Relaxed structures: Pb3SnS4

In Pb3SnS4, every Sn atom was replaced by Mg, Ge or Cd. Each began in the structure of Pb3SnS4, and the atoms and the lattice relaxed within its symmetry.

Pb3SnS4 (R-3m), relaxed in HSE06 (our DFT code):
{"group": "R-3m", "cell": {"a": 4.193, "c": 41.092}, "sites": [["Pb", "3b", 0, 0, 0.5], ["Pb", "6c", 0, 0, 0.2511], ["S", "6c", 0, 0, 0.1244], ["S", "6c", 0, 0, 0.3732], ["Sn", "3a", 0, 0, 0]]}

Pb3SnS4 (R-3m), relaxed in PBEsol (our DFT code):
{"group": "R-3m", "cell": {"a": 4.144, "c": 40.618}, "sites": [["Pb", "3b", 0, 0, 0.5], ["Pb", "6c", 0, 0, 0.2512], ["S", "6c", 0, 0, 0.1244], ["S", "6c", 0, 0, 0.373], ["Sn", "3a", 0, 0, 0]]}

Pb3SnS4 (R-3m), relaxed in BEEF-vdW (VASP):
{"group": "R-3m", "cell": {"a": 4.256, "c": 41.708}, "sites": [["Pb", "3b", 0, 0, 0.5], ["Pb", "6c", 0, 0, 0.251], ["S", "6c", 0, 0, 0.1245], ["S", "6c", 0, 0, 0.3733], ["Sn", "3a", 0, 0, 0]]}

Pb3SnS4 (R-3m), relaxed in LDA (SIESTA):
{"group": "R-3m", "cell": {"a": 4.132, "c": 40.498}, "sites": [["Pb", "3b", 0, 0, 0.5], ["Pb", "6c", 0, 0, 0.2511], ["S", "6c", 0, 0, 0.1244], ["S", "6c", 0, 0, 0.373], ["Sn", "3a", 0, 0, 0]]}

Pb3MgS4 (R-3m), relaxed in HSE06 (our DFT code):
{"group": "R-3m", "cell": {"a": 4.072, "c": 40.561}, "sites": [["Mg", "3a", 0, 0, 0], ["Pb", "3b", 0, 0, 0.5], ["Pb", "6c", 0, 0, 0.2545], ["S", "6c", 0, 0, 0.1227], ["S", "6c", 0, 0, 0.367]]}

Pb3MgS4 (R-3m), relaxed in BEEF-vdW (VASP):
{"group": "R-3m", "cell": {"a": 4.119, "c": 41.169}, "sites": [["Mg", "3a", 0, 0, 0], ["Pb", "3b", 0, 0, 0.5], ["Pb", "6c", 0, 0, 0.2546], ["S", "6c", 0, 0, 0.1226], ["S", "6c", 0, 0, 0.3666]]}

Pb3MgS4 (R-3m), relaxed in LDA (SIESTA):
{"group": "R-3m", "cell": {"a": 4.028, "c": 39.955}, "sites": [["Mg", "3a", 0, 0, 0], ["Pb", "3b", 0, 0, 0.5], ["Pb", "6c", 0, 0, 0.2546], ["S", "6c", 0, 0, 0.1227], ["S", "6c", 0, 0, 0.3667]]}

Pb3GeS4 (R-3m), unstable to distortion according to a learned potential, relaxed in PBEsol (our DFT code):
{"group": "R-3m", "cell": {"a": 4.064, "c": 40.167}, "sites": [["Ge", "3a", 0, 0, 0], ["Pb", "3b", 0, 0, 0.5], ["Pb", "6c", 0, 0, 0.2541], ["S", "6c", 0, 0, 0.123], ["S", "6c", 0, 0, 0.3686]]}

Pb3GeS4 (R-3m), unstable to distortion according to a learned potential, relaxed in r2SCAN (our DFT code):
{"group": "R-3m", "cell": {"a": 4.117, "c": 40.627}, "sites": [["Ge", "3a", 0, 0, 0], ["Pb", "3b", 0, 0, 0.5], ["Pb", "6c", 0, 0, 0.254], ["S", "6c", 0, 0, 0.123], ["S", "6c", 0, 0, 0.369]]}

Pb3GeS4 (R-3m), unstable to distortion according to a learned potential, relaxed in BEEF-vdW (VASP):
{"group": "R-3m", "cell": {"a": 4.18, "c": 41.16}, "sites": [["Ge", "3a", 0, 0, 0], ["Pb", "3b", 0, 0, 0.5], ["Pb", "6c", 0, 0, 0.2537], ["S", "6c", 0, 0, 0.1232], ["S", "6c", 0, 0, 0.3693]]}

Pb3GeS4 (R-3m), unstable to distortion according to a learned potential, relaxed in LDA (SIESTA):
{"group": "R-3m", "cell": {"a": 4.056, "c": 40.036}, "sites": [["Ge", "3a", 0, 0, 0], ["Pb", "3b", 0, 0, 0.5], ["Pb", "6c", 0, 0, 0.254], ["S", "6c", 0, 0, 0.123], ["S", "6c", 0, 0, 0.3687]]}

Pb3CdS4 (R-3m), relaxed in HSE06 (our DFT code):
{"group": "R-3m", "cell": {"a": 4.128, "c": 40.455}, "sites": [["Cd", "3a", 0, 0, 0], ["Pb", "3b", 0, 0, 0.5], ["Pb", "6c", 0, 0, 0.2536], ["S", "6c", 0, 0, 0.1232], ["S", "6c", 0, 0, 0.3691]]}

Pb3CdS4 (R-3m), relaxed in r2SCAN (our DFT code):
{"group": "R-3m", "cell": {"a": 4.128, "c": 40.54}, "sites": [["Cd", "3a", 0, 0, 0], ["Pb", "3b", 0, 0, 0.5], ["Pb", "6c", 0, 0, 0.2537], ["S", "6c", 0, 0, 0.1231], ["S", "6c", 0, 0, 0.369]]}

Pb3CdS4 (R-3m), relaxed in BEEF-vdW (VASP):
{"group": "R-3m", "cell": {"a": 4.191, "c": 41.059}, "sites": [["Cd", "3a", 0, 0, 0], ["Pb", "3b", 0, 0, 0.5], ["Pb", "6c", 0, 0, 0.2535], ["S", "6c", 0, 0, 0.1232], ["S", "6c", 0, 0, 0.3693]]}

Pb3CdS4 (R-3m), relaxed in LDA (SIESTA):
{"group": "R-3m", "cell": {"a": 4.069, "c": 39.731}, "sites": [["Cd", "3a", 0, 0, 0], ["Pb", "3b", 0, 0, 0.5], ["Pb", "6c", 0, 0, 0.254], ["S", "6c", 0, 0, 0.1229], ["S", "6c", 0, 0, 0.3682]]}

Pb3GeS4 (R-3m), held on the lattice of Pb3SnS4, relaxed in HSE06 (our DFT code):
{"group": "R-3m", "cell": {"a": 4.193, "c": 41.091}, "sites": [["Ge", "3a", 0, 0, 0], ["Pb", "3b", 0, 0, 0.5], ["Pb", "6c", 0, 0, 0.2537], ["S", "6c", 0, 0, 0.1232], ["S", "6c", 0, 0, 0.3693]]}

Pb3GeS4 (R-3m), held on the lattice of Pb3SnS4, relaxed in PBEsol (our DFT code):
{"group": "R-3m", "cell": {"a": 4.144, "c": 40.618}, "sites": [["Ge", "3a", 0, 0, 0], ["Pb", "3b", 0, 0, 0.5], ["Pb", "6c", 0, 0, 0.254], ["S", "6c", 0, 0, 0.1231], ["S", "6c", 0, 0, 0.3689]]}

Pb3GeS4 (R-3m), held on the lattice of Pb3SnS4, relaxed in r2SCAN (our DFT code):
{"group": "R-3m", "cell": {"a": 4.196, "c": 41.125}, "sites": [["Ge", "3a", 0, 0, 0], ["Pb", "3b", 0, 0, 0.5], ["Pb", "6c", 0, 0, 0.2538], ["S", "6c", 0, 0, 0.1231], ["S", "6c", 0, 0, 0.3693]]}

Pb3GeS4 (R-3m), held on the lattice of Pb3SnS4, relaxed in BEEF-vdW (VASP):
{"group": "R-3m", "cell": {"a": 4.256, "c": 41.708}, "sites": [["Ge", "3a", 0, 0, 0], ["Pb", "3b", 0, 0, 0.5], ["Pb", "6c", 0, 0, 0.2535], ["S", "6c", 0, 0, 0.1233], ["S", "6c", 0, 0, 0.3696]]}

Pb3GeS4 (R-3m), held on the lattice of Pb3SnS4, relaxed in LDA (SIESTA):
{"group": "R-3m", "cell": {"a": 4.132, "c": 40.497}, "sites": [["Ge", "3a", 0, 0, 0], ["Pb", "3b", 0, 0, 0.5], ["Pb", "6c", 0, 0, 0.2538], ["S", "6c", 0, 0, 0.1231], ["S", "6c", 0, 0, 0.369]]}
